Relaxed structures: Cu8AgAu

In Cu8AgAu, every Cu atom was replaced by Rh, Pd or Ir. Each began in the structure of Cu8AgAu, and the atoms and the lattice relaxed within its symmetry.

Cu8AgAu (P2/m), relaxed in r2SCAN+SOC:
{"group": "P2/m", "cell": {"a": 4.619, "b": 2.66, "c": 10.591, "beta": 98.58}, "sites": [["Ag", "1e", 0.5, 0.5, 0], ["Au", "1a", 0, 0, 0], ["Cu", "2m", 0.1983, 0, 0.5957], ["Cu", "2m", 0.4037, 0, 0.2177], ["Cu", "2n", 0.0946, 0.5, 0.7841], ["Cu", "2n", 0.3009, 0.5, 0.406]]}

Cu8AgAu (P2/m), relaxed in HSE06:
{"group": "P2/m", "cell": {"a": 4.701, "b": 2.675, "c": 10.774, "beta": 98.68}, "sites": [["Ag", "1e", 0.5, 0.5, 0], ["Au", "1a", 0, 0, 0], ["Cu", "2m", 0.1983, 0, 0.5965], ["Cu", "2m", 0.4034, 0, 0.2155], ["Cu", "2n", 0.0941, 0.5, 0.7862], ["Cu", "2n", 0.3007, 0.5, 0.4052]]}

Cu8AgAu (P2/m), relaxed in HSE03:
{"group": "P2/m", "cell": {"a": 4.706, "b": 2.677, "c": 10.774, "beta": 98.68}, "sites": [["Ag", "1e", 0.5, 0.5, 0], ["Au", "1a", 0, 0, 0], ["Cu", "2m", 0.1982, 0, 0.5965], ["Cu", "2m", 0.4036, 0, 0.2156], ["Cu", "2n", 0.094, 0.5, 0.7862], ["Cu", "2n", 0.3007, 0.5, 0.4052]]}

Rh8AgAu (P2/m), relaxed in PBEsol:
{"group": "P2/m", "cell": {"a": 4.691, "b": 2.706, "c": 11.239, "beta": 98.04}, "sites": [["Ag", "1e", 0.5, 0.5, 0], ["Au", "1a", 0, 0, 0], ["Rh", "2m", 0.1995, 0, 0.5974], ["Rh", "2m", 0.4024, 0, 0.2119], ["Rh", "2n", 0.0962, 0.5, 0.7891], ["Rh", "2n", 0.3007, 0.5, 0.4035]]}

Rh8AgAu (P2/m), relaxed in r2SCAN+SOC:
{"group": "P2/m", "cell": {"a": 4.719, "b": 2.721, "c": 11.322, "beta": 98.04}, "sites": [["Ag", "1e", 0.5, 0.5, 0], ["Au", "1a", 0, 0, 0], ["Rh", "2m", 0.1994, 0, 0.5972], ["Rh", "2m", 0.4022, 0, 0.2126], ["Rh", "2n", 0.0959, 0.5, 0.7887], ["Rh", "2n", 0.3008, 0.5, 0.404]]}

Rh8AgAu (P2/m), relaxed in HSE03:
{"group": "P2/m", "cell": {"a": 4.704, "b": 2.711, "c": 11.303, "beta": 98.04}, "sites": [["Ag", "1e", 0.5, 0.5, 0], ["Au", "1a", 0, 0, 0], ["Rh", "2m", 0.1987, 0, 0.5965], ["Rh", "2m", 0.402, 0, 0.2138], ["Rh", "2n", 0.0955, 0.5, 0.7874], ["Rh", "2n", 0.3015, 0.5, 0.4052]]}

Pd8AgAu (P2/m), relaxed in r2SCAN+SOC:
{"group": "P2/m", "cell": {"a": 4.83, "b": 2.788, "c": 11.532, "beta": 98.03}, "sites": [["Ag", "1e", 0.5, 0.5, 0], ["Au", "1a", 0, 0, 0], ["Pd", "2m", 0.1997, 0, 0.5992], ["Pd", "2m", 0.4007, 0, 0.2051], ["Pd", "2n", 0.0989, 0.5, 0.796], ["Pd", "2n", 0.3, 0.5, 0.4022]]}

Pd8AgAu (P2/m), relaxed in HSE03:
{"group": "P2/m", "cell": {"a": 4.868, "b": 2.772, "c": 11.605, "beta": 99.1}, "sites": [["Ag", "1e", 0.5, 0.5, 0], ["Au", "1a", 0, 0, 0], ["Pd", "2m", 0.1972, 0, 0.599], ["Pd", "2m", 0.4054, 0, 0.2051], ["Pd", "2n", 0.0943, 0.5, 0.796], ["Pd", "2n", 0.3025, 0.5, 0.4021]]}

Ir8AgAu (P2/m), relaxed in PBEsol:
{"group": "P2/m", "cell": {"a": 4.725, "b": 2.728, "c": 11.386, "beta": 98.05}, "sites": [["Ag", "1e", 0.5, 0.5, 0], ["Au", "1a", 0, 0, 0], ["Ir", "2m", 0.1992, 0, 0.5983], ["Ir", "2m", 0.4018, 0, 0.2111], ["Ir", "2n", 0.0969, 0.5, 0.7898], ["Ir", "2n", 0.3008, 0.5, 0.4028]]}

Ir8AgAu (P2/m), relaxed in r2SCAN+SOC:
{"group": "P2/m", "cell": {"a": 4.745, "b": 2.738, "c": 11.474, "beta": 98.11}, "sites": [["Ag", "1e", 0.5, 0.5, 0], ["Au", "1a", 0, 0, 0], ["Ir", "2m", 0.1996, 0, 0.5981], ["Ir", "2m", 0.4007, 0, 0.2121], ["Ir", "2n", 0.0973, 0.5, 0.7891], ["Ir", "2n", 0.3004, 0.5, 0.4035]]}

Ir8AgAu (P2/m), relaxed in HSE06:
{"group": "P2/m", "cell": {"a": 4.72, "b": 2.728, "c": 11.422, "beta": 98.02}, "sites": [["Ag", "1e", 0.5, 0.5, 0], ["Au", "1a", 0, 0, 0], ["Ir", "2m", 0.1995, 0, 0.5981], ["Ir", "2m", 0.4018, 0, 0.2131], ["Ir", "2n", 0.0958, 0.5, 0.7882], ["Ir", "2n", 0.301, 0.5, 0.4038]]}

Ir8AgAu (P2/m), relaxed in HSE03:
{"group": "P2/m", "cell": {"a": 4.723, "b": 2.73, "c": 11.431, "beta": 98.02}, "sites": [["Ag", "1e", 0.5, 0.5, 0], ["Au", "1a", 0, 0, 0], ["Ir", "2m", 0.1992, 0, 0.5979], ["Ir", "2m", 0.4017, 0, 0.2131], ["Ir", "2n", 0.096, 0.5, 0.7882], ["Ir", "2n", 0.3012, 0.5, 0.4038]]}

Pd8AgAu (P2/m), held on the lattice of Cu8AgAu, relaxed in r2SCAN:
{"group": "P2/m", "cell": {"a": 4.62, "b": 2.663, "c": 10.596, "beta": 98.54}, "sites": [["Ag", "1e", 0.5, 0.5, 0], ["Au", "1a", 0, 0, 0], ["Pd", "2m", 0.1995, 0, 0.5989], ["Pd", "2m", 0.4018, 0, 0.2037], ["Pd", "2n", 0.0994, 0.5, 0.7961], ["Pd", "2n", 0.3005, 0.5, 0.4014]]}

Pd8AgAu (P2/m), held on the lattice of Cu8AgAu, relaxed in PBEsol:
{"group": "P2/m", "cell": {"a": 4.596, "b": 2.646, "c": 10.542, "beta": 98.69}, "sites": [["Ag", "1e", 0.5, 0.5, 0], ["Au", "1a", 0, 0, 0], ["Pd", "2m", 0.1994, 0, 0.5989], ["Pd", "2m", 0.4019, 0, 0.2036], ["Pd", "2n", 0.0993, 0.5, 0.7962], ["Pd", "2n", 0.3006, 0.5, 0.4014]]}

Pd8AgAu (P2/m), held on the lattice of Cu8AgAu, relaxed in r2SCAN+SOC:
{"group": "P2/m", "cell": {"a": 4.619, "b": 2.66, "c": 10.591, "beta": 98.58}, "sites": [["Ag", "1e", 0.5, 0.5, 0], ["Au", "1a", 0, 0, 0], ["Pd", "2m", 0.1996, 0, 0.599], ["Pd", "2m", 0.4016, 0, 0.2036], ["Pd", "2n", 0.0994, 0.5, 0.7964], ["Pd", "2n", 0.3005, 0.5, 0.4014]]}

Pd8AgAu (P2/m), held on the lattice of Cu8AgAu, relaxed in HSE03:
{"group": "P2/m", "cell": {"a": 4.705, "b": 2.677, "c": 10.777, "beta": 98.68}, "sites": [["Ag", "1e", 0.5, 0.5, 0], ["Au", "1a", 0, 0, 0], ["Pd", "2m", 0.1981, 0, 0.5989], ["Pd", "2m", 0.4043, 0, 0.204], ["Pd", "2n", 0.0964, 0.5, 0.7961], ["Pd", "2n", 0.3018, 0.5, 0.4016]]}
